Relaxed structures: Cu2CdSnSTe3

Hydrostatic pressure was applied to Cu2CdSnSTe3. The atoms and the lattice relaxed at each pressure.

Cu2CdSnSTe3 (Cm), relaxed in HISS+SOC:
{"group": "Cm", "cell": {"a": 8.559, "b": 8.647, "c": 7.312, "beta": 125.03}, "sites": [["Cd", "2a", 0.0311, 0.5, 0.5388], ["Cu", "4b", 0.4988, 0.2772, 0.9989], ["S", "2a", 0.398, 0.5, 0.7833], ["Sn", "2a", 0.4985, 0.5, 0.5295], ["Te", "2a", 0.3912, 0, 0.8085], ["Te", "4b", 0.3696, 0.2524, 0.2447]]}

Cu2CdSnSTe3 (Cm), at 0.5 GPa, relaxed in r2SCAN:
{"group": "Cm", "cell": {"a": 8.566, "b": 8.589, "c": 7.318, "beta": 125.18}, "sites": [["Cd", "2a", 0.0319, 0.5, 0.5399], ["Cu", "4b", 0.0002, 0.224, 0.9995], ["S", "2a", 0.3998, 0.5, 0.7942], ["Sn", "2a", 0.4957, 0.5, 0.5301], ["Te", "2a", 0.3943, 0, 0.8114], ["Te", "4b", 0.3666, 0.2503, 0.2364]]}

Cu2CdSnSTe3 (Cm), at 0.5 GPa, relaxed in PBEsol:
{"group": "Cm", "cell": {"a": 8.492, "b": 8.504, "c": 7.256, "beta": 125.19}, "sites": [["Cd", "2a", 0.0313, 0.5, 0.5405], ["Cu", "4b", 0.0011, 0.2237, 0.9992], ["S", "2a", 0.3983, 0.5, 0.7973], ["Sn", "2a", 0.4944, 0.5, 0.5299], ["Te", "2a", 0.3969, 0, 0.8151], ["Te", "4b", 0.3662, 0.2483, 0.2331]]}

Cu2CdSnSTe3 (Cm), at 0.5 GPa, relaxed in HSE06:
{"group": "Cm", "cell": {"a": 8.578, "b": 8.65, "c": 7.314, "beta": 125.12}, "sites": [["Cd", "2a", 0.0306, 0.5, 0.5391], ["Cu", "4b", 0.4993, 0.2768, 0.9991], ["S", "2a", 0.3985, 0.5, 0.7862], ["Sn", "2a", 0.498, 0.5, 0.5295], ["Te", "2a", 0.3925, 0, 0.8109], ["Te", "4b", 0.3686, 0.2519, 0.2418]]}

Cu2CdSnSTe3 (Cm), at 0.5 GPa, relaxed in HISS+SOC:
{"group": "Cm", "cell": {"a": 8.533, "b": 8.621, "c": 7.29, "beta": 125.05}, "sites": [["Cd", "2a", 0.0312, 0.5, 0.5391], ["Cu", "4b", 0.4987, 0.2771, 0.9988], ["S", "2a", 0.3981, 0.5, 0.7838], ["Sn", "2a", 0.4984, 0.5, 0.5295], ["Te", "2a", 0.3916, 0, 0.8089], ["Te", "4b", 0.3693, 0.2522, 0.2443]]}

Cu2CdSnSTe3 (Cm), at 1 GPa, relaxed in r2SCAN:
{"group": "Cm", "cell": {"a": 8.54, "b": 8.563, "c": 7.297, "beta": 125.18}, "sites": [["Cd", "2a", 0.032, 0.5, 0.5401], ["Cu", "4b", 0.0002, 0.2241, 0.9994], ["S", "2a", 0.3997, 0.5, 0.7944], ["Sn", "2a", 0.4955, 0.5, 0.53], ["Te", "2a", 0.3944, 0, 0.8116], ["Te", "4b", 0.3666, 0.2501, 0.2363]]}

Cu2CdSnSTe3 (Cm), at 1 GPa, relaxed in PBEsol:
{"group": "Cm", "cell": {"a": 8.467, "b": 8.481, "c": 7.236, "beta": 125.19}, "sites": [["Cd", "2a", 0.0312, 0.5, 0.5407], ["Cu", "4b", 0.0012, 0.2238, 0.999], ["S", "2a", 0.3981, 0.5, 0.7973], ["Sn", "2a", 0.4941, 0.5, 0.5297], ["Te", "2a", 0.3969, 0, 0.8153], ["Te", "4b", 0.3663, 0.2482, 0.2331]]}

Cu2CdSnSTe3 (Cm), at 1 GPa, relaxed in HSE06:
{"group": "Cm", "cell": {"a": 8.551, "b": 8.624, "c": 7.292, "beta": 125.13}, "sites": [["Cd", "2a", 0.0308, 0.5, 0.5395], ["Cu", "4b", 0.4993, 0.2768, 0.9989], ["S", "2a", 0.3984, 0.5, 0.7865], ["Sn", "2a", 0.4979, 0.5, 0.5293], ["Te", "2a", 0.3928, 0, 0.8113], ["Te", "4b", 0.3684, 0.2516, 0.2415]]}

Cu2CdSnSTe3 (Cm), at 1 GPa, relaxed in HISS+SOC:
{"group": "Cm", "cell": {"a": 8.508, "b": 8.595, "c": 7.269, "beta": 125.06}, "sites": [["Cd", "2a", 0.0314, 0.5, 0.5394], ["Cu", "4b", 0.4987, 0.277, 0.9987], ["S", "2a", 0.3981, 0.5, 0.7842], ["Sn", "2a", 0.4983, 0.5, 0.5294], ["Te", "2a", 0.3919, 0, 0.8093], ["Te", "4b", 0.3692, 0.252, 0.2439]]}

Cu2CdSnSTe3 (Cm), at 1.5 GPa, relaxed in r2SCAN:
{"group": "Cm", "cell": {"a": 8.516, "b": 8.539, "c": 7.277, "beta": 125.17}, "sites": [["Cd", "2a", 0.0321, 0.5, 0.5404], ["Cu", "4b", 0.0002, 0.2241, 0.9993], ["S", "2a", 0.3997, 0.5, 0.7945], ["Sn", "2a", 0.4953, 0.5, 0.5298], ["Te", "2a", 0.3945, 0, 0.8119], ["Te", "4b", 0.3667, 0.2499, 0.2361]]}

Cu2CdSnSTe3 (Cm), at 1.5 GPa, relaxed in PBEsol:
{"group": "Cm", "cell": {"a": 8.443, "b": 8.459, "c": 7.217, "beta": 125.19}, "sites": [["Cd", "2a", 0.0311, 0.5, 0.541], ["Cu", "4b", 0.0014, 0.2238, 0.9989], ["S", "2a", 0.3979, 0.5, 0.7974], ["Sn", "2a", 0.4938, 0.5, 0.5296], ["Te", "2a", 0.3968, 0, 0.8155], ["Te", "4b", 0.3665, 0.248, 0.2331]]}

Cu2CdSnSTe3 (Cm), at 1.5 GPa, relaxed in HSE06:
{"group": "Cm", "cell": {"a": 8.526, "b": 8.599, "c": 7.271, "beta": 125.14}, "sites": [["Cd", "2a", 0.0308, 0.5, 0.5398], ["Cu", "4b", 0.4993, 0.2767, 0.9988], ["S", "2a", 0.3984, 0.5, 0.7868], ["Sn", "2a", 0.4977, 0.5, 0.5292], ["Te", "2a", 0.3931, 0, 0.8117], ["Te", "4b", 0.3684, 0.2514, 0.2411]]}

Cu2CdSnSTe3 (Cm), at 1.5 GPa, relaxed in HISS+SOC:
{"group": "Cm", "cell": {"a": 8.485, "b": 8.571, "c": 7.249, "beta": 125.06}, "sites": [["Cd", "2a", 0.0315, 0.5, 0.5397], ["Cu", "4b", 0.4986, 0.2769, 0.9986], ["S", "2a", 0.3982, 0.5, 0.7845], ["Sn", "2a", 0.4982, 0.5, 0.5292], ["Te", "2a", 0.3923, 0, 0.8096], ["Te", "4b", 0.369, 0.2517, 0.2436]]}

Cu2CdSnSTe3 (Cm), at 2 GPa, relaxed in r2SCAN:
{"group": "Cm", "cell": {"a": 8.493, "b": 8.517, "c": 7.257, "beta": 125.18}, "sites": [["Cd", "2a", 0.0321, 0.5, 0.5406], ["Cu", "4b", 0.0003, 0.2242, 0.9992], ["S", "2a", 0.3996, 0.5, 0.7946], ["Sn", "2a", 0.4952, 0.5, 0.5297], ["Te", "2a", 0.3947, 0, 0.8121], ["Te", "4b", 0.3667, 0.2497, 0.236]]}

Cu2CdSnSTe3 (Cm), at 2 GPa, relaxed in PBEsol:
{"group": "Cm", "cell": {"a": 8.42, "b": 8.438, "c": 7.199, "beta": 125.19}, "sites": [["Cd", "2a", 0.0309, 0.5, 0.5412], ["Cu", "4b", 0.0015, 0.2239, 0.9987], ["S", "2a", 0.3976, 0.5, 0.7974], ["Sn", "2a", 0.4935, 0.5, 0.5295], ["Te", "2a", 0.3968, 0, 0.8157], ["Te", "4b", 0.3668, 0.2479, 0.2331]]}

Cu2CdSnSTe3 (Cm), at 2 GPa, relaxed in HSE06:
{"group": "Cm", "cell": {"a": 8.501, "b": 8.575, "c": 7.251, "beta": 125.14}, "sites": [["Cd", "2a", 0.0309, 0.5, 0.5401], ["Cu", "4b", 0.4993, 0.2767, 0.9986], ["S", "2a", 0.3983, 0.5, 0.7871], ["Sn", "2a", 0.4976, 0.5, 0.529], ["Te", "2a", 0.3933, 0, 0.8121], ["Te", "4b", 0.3683, 0.2511, 0.2409]]}

Cu2CdSnSTe3 (Cm), at 2 GPa, relaxed in HISS+SOC:
{"group": "Cm", "cell": {"a": 8.462, "b": 8.548, "c": 7.229, "beta": 125.07}, "sites": [["Cd", "2a", 0.0317, 0.5, 0.5399], ["Cu", "4b", 0.4985, 0.2768, 0.9985], ["S", "2a", 0.3982, 0.5, 0.7849], ["Sn", "2a", 0.4982, 0.5, 0.5291], ["Te", "2a", 0.3926, 0, 0.81], ["Te", "4b", 0.3688, 0.2515, 0.2432]]}
